Relaxed structures: GeBi4Te7

In GeBi4Te7, one Bi atom in 16 (site 2 of 2) was replaced by Sr, Y or Rh. All runs used one cell of 48 atoms, in which the atoms and the lattice relaxed.

Sr substituting for Bi (site 2 of 2) in GeBi4Te7 (P-3m1), 1 in 16, relaxed in r2SCAN+rVV10:
{"group": "P3m1", "cell": {"a": 8.721, "c": 24.306}, "sites": [["Bi", "1a", 0, 0, 0.1533], ["Bi", "1c", "2/3", "1/3", 0.5888], ["Bi", "1c", "2/3", "1/3", 0.846], ["Bi", "3d", 0.0016, 0.5008, 0.1535], ["Bi", "3d", 0.0069, 0.5034, 0.4113], ["Bi", "3d", 0.1664, 0.3328, 0.5843], ["Bi", "3d", 0.1664, 0.3329, 0.8463], ["Ge", "1b", "1/3", "2/3", 0.9994], ["Ge", "3d", 0.3343, 0.1672, 0], ["Sr", "1a", 0, 0, 0.4234], ["Te", "1a", 0, 0, 0.6558], ["Te", "1a", 0, 0, 0.9322], ["Te", "1b", "1/3", "2/3", 0.2241], ["Te", "1b", "1/3", "2/3", 0.4992], ["Te", "1b", "1/3", "2/3", 0.7753], ["Te", "1c", "2/3", "1/3", 0.0669], ["Te", "1c", "2/3", "1/3", 0.3424], ["Te", "3d", 0.0041, 0.502, 0.6578], ["Te", "3d", 0.1665, 0.333, 0.0672], ["Te", "3d", 0.1696, 0.3392, 0.3418], ["Te", "3d", 0.3331, 0.1665, 0.2247], ["Te", "3d", 0.3331, 0.1666, 0.775], ["Te", "3d", 0.3424, 0.1712, 0.5038], ["Te", "3d", 0.5001, 0.0001, 0.9322]]}

Sr substituting for Bi (site 2 of 2) in GeBi4Te7 (P-3m1), 1 in 16, relaxed in rVV10:
{"group": "P3m1", "cell": {"a": 8.914, "c": 24.276}, "sites": [["Bi", "1a", 0, 0, 0.1561], ["Bi", "1c", "2/3", "1/3", 0.5893], ["Bi", "1c", "2/3", "1/3", 0.8426], ["Bi", "3d", 0.0017, 0.5009, 0.1569], ["Bi", "3d", 0.0058, 0.5029, 0.4103], ["Bi", "3d", 0.1664, 0.3328, 0.8433], ["Bi", "3d", 0.1665, 0.3329, 0.5854], ["Ge", "1b", "1/3", "2/3", 0.9989], ["Ge", "3d", 0.3342, 0.1671, 0.0003], ["Sr", "1a", 0, 0, 0.4228], ["Te", "1a", 0, 0, 0.6581], ["Te", "1a", 0, 0, 0.9303], ["Te", "1b", "1/3", "2/3", 0.2285], ["Te", "1b", "1/3", "2/3", 0.4992], ["Te", "1b", "1/3", "2/3", 0.7713], ["Te", "1c", "2/3", "1/3", 0.0689], ["Te", "1c", "2/3", "1/3", 0.3401], ["Te", "3d", 0.0035, 0.5018, 0.6596], ["Te", "3d", 0.1664, 0.3329, 0.0691], ["Te", "3d", 0.1683, 0.3365, 0.34], ["Te", "3d", 0.3328, 0.1664, 0.2288], ["Te", "3d", 0.333, 0.1665, 0.7708], ["Te", "3d", 0.342, 0.171, 0.5031], ["Te", "3d", 0.5, 0.0001, 0.9303]]}

Y substituting for Bi (site 2 of 2) in GeBi4Te7 (P-3m1), 1 in 16, relaxed in r2SCAN+rVV10:
{"group": "P3m1", "cell": {"a": 8.711, "c": 24.496}, "sites": [["Bi", "1a", 0, 0, 0.1515], ["Bi", "1c", "2/3", "1/3", 0.5876], ["Bi", "1c", "2/3", "1/3", 0.8475], ["Bi", "3d", 0.0008, 0.5004, 0.1521], ["Bi", "3d", 0.0026, 0.5013, 0.4137], ["Bi", "3d", 0.1664, 0.3327, 0.583], ["Bi", "3d", 0.1665, 0.3329, 0.8481], ["Ge", "1b", "1/3", "2/3", 0.9993], ["Ge", "3d", 0.3338, 0.1669, 0.0002], ["Te", "1a", 0, 0, 0.6544], ["Te", "1a", 0, 0, 0.9326], ["Te", "1b", "1/3", "2/3", 0.2222], ["Te", "1b", "1/3", "2/3", 0.4996], ["Te", "1b", "1/3", "2/3", 0.7776], ["Te", "1c", "2/3", "1/3", 0.0665], ["Te", "1c", "2/3", "1/3", 0.3438], ["Te", "3d", 0.0001, 0.5, 0.9326], ["Te", "3d", 0.002, 0.501, 0.6549], ["Te", "3d", 0.1622, 0.3244, 0.3475], ["Te", "3d", 0.1667, 0.3333, 0.0667], ["Te", "3d", 0.3297, 0.1649, 0.4994], ["Te", "3d", 0.3328, 0.1664, 0.2225], ["Te", "3d", 0.3332, 0.1666, 0.7771], ["Y", "1a", 0, 0, 0.424]]}

Y substituting for Bi (site 2 of 2) in GeBi4Te7 (P-3m1), 1 in 16, relaxed in rVV10:
{"group": "P3m1", "cell": {"a": 8.903, "c": 24.323}, "sites": [["Bi", "1a", 0, 0, 0.1557], ["Bi", "1c", "2/3", "1/3", 0.5888], ["Bi", "1c", "2/3", "1/3", 0.8436], ["Bi", "3d", 0.0015, 0.5007, 0.1561], ["Bi", "3d", 0.0023, 0.5011, 0.4122], ["Bi", "3d", 0.1664, 0.3327, 0.844], ["Bi", "3d", 0.1664, 0.3329, 0.5849], ["Ge", "1b", "1/3", "2/3", 0.9998], ["Ge", "3d", 0.3345, 0.1673, 0.0001], ["Te", "1a", 0, 0, 0.6579], ["Te", "1a", 0, 0, 0.9301], ["Te", "1b", "1/3", "2/3", 0.2276], ["Te", "1b", "1/3", "2/3", 0.4997], ["Te", "1b", "1/3", "2/3", 0.772], ["Te", "1c", "2/3", "1/3", 0.0686], ["Te", "1c", "2/3", "1/3", 0.3407], ["Te", "3d", 0.0001, 0.5, 0.93], ["Te", "3d", 0.0011, 0.5005, 0.6581], ["Te", "3d", 0.1609, 0.3219, 0.345], ["Te", "3d", 0.1667, 0.3335, 0.0688], ["Te", "3d", 0.3284, 0.1642, 0.4991], ["Te", "3d", 0.3327, 0.1664, 0.2279], ["Te", "3d", 0.3332, 0.1666, 0.7714], ["Y", "1a", 0, 0, 0.423]]}

Rh substituting for Bi (site 2 of 2) in GeBi4Te7 (P-3m1), 1 in 16, relaxed in r2SCAN+rVV10:
{"group": "P3m1", "cell": {"a": 8.67, "c": 24.266}, "sites": [["Bi", "1a", 0, 0, 0.1539], ["Bi", "1c", "2/3", "1/3", 0.5823], ["Bi", "1c", "2/3", "1/3", 0.847], ["Bi", "3d", 0.0006, 0.5003, 0.1557], ["Bi", "3d", 0.1646, 0.3292, 0.5792], ["Bi", "3d", 0.1665, 0.333, 0.8471], ["Bi", "3d", 0.5003, 0.0007, 0.4136], ["Ge", "1b", "1/3", "2/3", 0.0007], ["Ge", "3d", 0.3334, 0.1667, 0.0013], ["Rh", "1a", 0, 0, 0.4245], ["Te", "1a", 0, 0, 0.6535], ["Te", "1a", 0, 0, 0.9328], ["Te", "1b", "1/3", "2/3", 0.2289], ["Te", "1b", "1/3", "2/3", 0.4983], ["Te", "1b", "1/3", "2/3", 0.7751], ["Te", "1c", "2/3", "1/3", 0.0693], ["Te", "1c", "2/3", "1/3", 0.3424], ["Te", "3d", 0.1422, 0.2844, 0.3555], ["Te", "3d", 0.1671, 0.3343, 0.0686], ["Te", "3d", 0.2998, 0.1499, 0.4907], ["Te", "3d", 0.3318, 0.1659, 0.2263], ["Te", "3d", 0.3334, 0.1667, 0.7752], ["Te", "3d", 0.5, 0, 0.9329], ["Te", "3d", 0.5025, 0.0051, 0.6511]]}

Rh substituting for Bi (site 2 of 2) in GeBi4Te7 (P-3m1), 1 in 16, relaxed in rVV10:
{"group": "P3m1", "cell": {"a": 8.874, "c": 24.063}, "sites": [["Bi", "1a", 0, 0, 0.1578], ["Bi", "1c", "2/3", "1/3", 0.5836], ["Bi", "1c", "2/3", "1/3", 0.8428], ["Bi", "3d", 0.0014, 0.5007, 0.16], ["Bi", "3d", 0.1646, 0.3292, 0.5811], ["Bi", "3d", 0.1664, 0.3328, 0.8431], ["Bi", "3d", 0.5001, 0.0001, 0.4122], ["Ge", "1b", "1/3", "2/3", 0.0008], ["Ge", "3d", 0.3339, 0.167, 0.0014], ["Rh", "1a", 0, 0, 0.4216], ["Te", "1a", 0, 0, 0.657], ["Te", "1a", 0, 0, 0.9304], ["Te", "1b", "1/3", "2/3", 0.2351], ["Te", "1b", "1/3", "2/3", 0.4987], ["Te", "1b", "1/3", "2/3", 0.7694], ["Te", "1c", "2/3", "1/3", 0.0716], ["Te", "1c", "2/3", "1/3", 0.3398], ["Te", "3d", 0.1435, 0.287, 0.3521], ["Te", "3d", 0.1674, 0.3348, 0.0709], ["Te", "3d", 0.2981, 0.149, 0.4901], ["Te", "3d", 0.3311, 0.1655, 0.2318], ["Te", "3d", 0.3335, 0.1668, 0.7695], ["Te", "3d", 0.5001, 0.0001, 0.9304], ["Te", "3d", 0.5026, 0.0052, 0.6543]]}
